Relaxed structures: Sc3Sb2S

In Sc3Sb2S, every Sc atom was replaced by Y, La or Lu. Each began in the structure of Sc3Sb2S, and the atoms and the lattice relaxed within its symmetry.

Sc3Sb2S (P-3m1), relaxed in LDA (Quantum ESPRESSO):
{"group": "P-3m1", "cell": {"a": 3.873, "c": 9.732}, "sites": [["S", "1b", 0, 0, 0.5], ["Sb", "2d", "1/3", "2/3", 0.8212], ["Sc", "1a", 0, 0, 0], ["Sc", "2d", "1/3", "2/3", 0.3607]]}

Sc3Sb2S (P-3m1), relaxed in r2SCAN+SOC (our DFT code):
{"group": "P-3m1", "cell": {"a": 3.981, "c": 9.907}, "sites": [["S", "1b", 0, 0, 0.5], ["Sb", "2d", "1/3", "2/3", 0.822], ["Sc", "1a", 0, 0, 0], ["Sc", "2d", "1/3", "2/3", 0.3565]]}

Sc3Sb2S (P-3m1), relaxed in OFR2 (VASP):
{"group": "P-3m1", "cell": {"a": 3.948, "c": 9.839}, "sites": [["S", "1b", 0, 0, 0.5], ["Sb", "2d", "1/3", "2/3", 0.8217], ["Sc", "1a", 0, 0, 0], ["Sc", "2d", "1/3", "2/3", 0.3573]]}

Sc3Sb2S (P-3m1), relaxed in HSE06 (our DFT code):
{"group": "P-3m1", "cell": {"a": 3.967, "c": 9.88}, "sites": [["S", "1b", 0, 0, 0.5], ["Sb", "2d", "1/3", "2/3", 0.8218], ["Sc", "1a", 0, 0, 0], ["Sc", "2d", "1/3", "2/3", 0.357]]}

Sc3Sb2S (P-3m1), relaxed in HISS (our DFT code):
{"group": "P-3m1", "cell": {"a": 3.973, "c": 9.848}, "sites": [["S", "1b", 0, 0, 0.5], ["Sb", "2d", "1/3", "2/3", 0.822], ["Sc", "1a", 0, 0, 0], ["Sc", "2d", "1/3", "2/3", 0.3554]]}

Y3Sb2S (P-3m1), relaxed in r2SCAN+SOC (our DFT code):
{"group": "P-3m1", "cell": {"a": 4.236, "c": 10.359}, "sites": [["S", "1b", 0, 0, 0.5], ["Sb", "2d", "1/3", "2/3", 0.8225], ["Y", "1a", 0, 0, 0], ["Y", "2d", "1/3", "2/3", 0.3522]]}

Y3Sb2S (P-3m1), relaxed in HISS (our DFT code):
{"group": "P-3m1", "cell": {"a": 4.223, "c": 10.332}, "sites": [["S", "1b", 0, 0, 0.5], ["Sb", "2d", "1/3", "2/3", 0.8225], ["Y", "1a", 0, 0, 0], ["Y", "2d", "1/3", "2/3", 0.3518]]}

La3Sb2S (P-3m1), relaxed in LDA (Quantum ESPRESSO):
{"group": "P-3m1", "cell": {"a": 4.39, "c": 10.677}, "sites": [["La", "1a", 0, 0, 0], ["La", "2d", "1/3", "2/3", 0.3538], ["S", "1b", 0, 0, 0.5], ["Sb", "2d", "1/3", "2/3", 0.822]]}

La3Sb2S (P-3m1), relaxed in r2SCAN+SOC (our DFT code):
{"group": "P-3m1", "cell": {"a": 4.494, "c": 10.934}, "sites": [["La", "1a", 0, 0, 0], ["La", "2d", "1/3", "2/3", 0.351], ["S", "1b", 0, 0, 0.5], ["Sb", "2d", "1/3", "2/3", 0.8222]]}

La3Sb2S (P-3m1), relaxed in HSE06 (our DFT code):
{"group": "P-3m1", "cell": {"a": 4.469, "c": 10.907}, "sites": [["La", "1a", 0, 0, 0], ["La", "2d", "1/3", "2/3", 0.3508], ["S", "1b", 0, 0, 0.5], ["Sb", "2d", "1/3", "2/3", 0.8224]]}

La3Sb2S (P-3m1), relaxed in HISS (our DFT code):
{"group": "P-3m1", "cell": {"a": 4.475, "c": 10.914}, "sites": [["La", "1a", 0, 0, 0], ["La", "2d", "1/3", "2/3", 0.3501], ["S", "1b", 0, 0, 0.5], ["Sb", "2d", "1/3", "2/3", 0.8225]]}

Lu3Sb2S (P-3m1), relaxed in PBEsol (our DFT code):
{"group": "P-3m1", "cell": {"a": 4.083, "c": 10.0}, "sites": [["Lu", "1a", 0, 0, 0], ["Lu", "2d", "1/3", "2/3", 0.3571], ["S", "1b", 0, 0, 0.5], ["Sb", "2d", "1/3", "2/3", 0.8212]]}

Lu3Sb2S (P-3m1), relaxed in r2SCAN+SOC (our DFT code):
{"group": "P-3m1", "cell": {"a": 4.135, "c": 10.086}, "sites": [["Lu", "1a", 0, 0, 0], ["Lu", "2d", "1/3", "2/3", 0.3544], ["S", "1b", 0, 0, 0.5], ["Sb", "2d", "1/3", "2/3", 0.8217]]}

Lu3Sb2S (P-3m1), relaxed in OFR2 (VASP):
{"group": "P-3m1", "cell": {"a": 4.1, "c": 10.004}, "sites": [["Lu", "1a", 0, 0, 0], ["Lu", "2d", "1/3", "2/3", 0.3554], ["S", "1b", 0, 0, 0.5], ["Sb", "2d", "1/3", "2/3", 0.8215]]}

Lu3Sb2S (P-3m1), relaxed in HSE06 (our DFT code):
{"group": "P-3m1", "cell": {"a": 4.153, "c": 10.119}, "sites": [["Lu", "1a", 0, 0, 0], ["Lu", "2d", "1/3", "2/3", 0.354], ["S", "1b", 0, 0, 0.5], ["Sb", "2d", "1/3", "2/3", 0.8217]]}

Lu3Sb2S (P-3m1), relaxed in HISS (our DFT code):
{"group": "P-3m1", "cell": {"a": 4.15, "c": 10.101}, "sites": [["Lu", "1a", 0, 0, 0], ["Lu", "2d", "1/3", "2/3", 0.3531], ["S", "1b", 0, 0, 0.5], ["Sb", "2d", "1/3", "2/3", 0.8219]]}

Lu3Sb2S (P-3m1), held on the lattice of Sc3Sb2S, relaxed in r2SCAN (our DFT code):
{"group": "P-3m1", "cell": {"a": 3.982, "c": 9.909}, "sites": [["Lu", "1a", 0, 0, 0], ["Lu", "2d", "1/3", "2/3", 0.3567], ["S", "1b", 0, 0, 0.5], ["Sb", "2d", "1/3", "2/3", 0.8216]]}

Lu3Sb2S (P-3m1), held on the lattice of Sc3Sb2S, relaxed in PBEsol (our DFT code):
{"group": "P-3m1", "cell": {"a": 3.916, "c": 9.835}, "sites": [["Lu", "1a", 0, 0, 0], ["Lu", "2d", "1/3", "2/3", 0.3595], ["S", "1b", 0, 0, 0.5], ["Sb", "2d", "1/3", "2/3", 0.821]]}

Lu3Sb2S (P-3m1), held on the lattice of Sc3Sb2S, relaxed in r2SCAN+SOC (our DFT code):
{"group": "P-3m1", "cell": {"a": 3.981, "c": 9.907}, "sites": [["Lu", "1a", 0, 0, 0], ["Lu", "2d", "1/3", "2/3", 0.3568], ["S", "1b", 0, 0, 0.5], ["Sb", "2d", "1/3", "2/3", 0.8216]]}

Lu3Sb2S (P-3m1), held on the lattice of Sc3Sb2S, relaxed in HSE06 (our DFT code):
{"group": "P-3m1", "cell": {"a": 3.967, "c": 9.879}, "sites": [["Lu", "1a", 0, 0, 0], ["Lu", "2d", "1/3", "2/3", 0.3568], ["S", "1b", 0, 0, 0.5], ["Sb", "2d", "1/3", "2/3", 0.8216]]}

Lu3Sb2S (P-3m1), held on the lattice of Sc3Sb2S, relaxed in HISS (our DFT code):
{"group": "P-3m1", "cell": {"a": 3.973, "c": 9.847}, "sites": [["Lu", "1a", 0, 0, 0], ["Lu", "2d", "1/3", "2/3", 0.3558], ["S", "1b", 0, 0, 0.5], ["Sb", "2d", "1/3", "2/3", 0.8218]]}
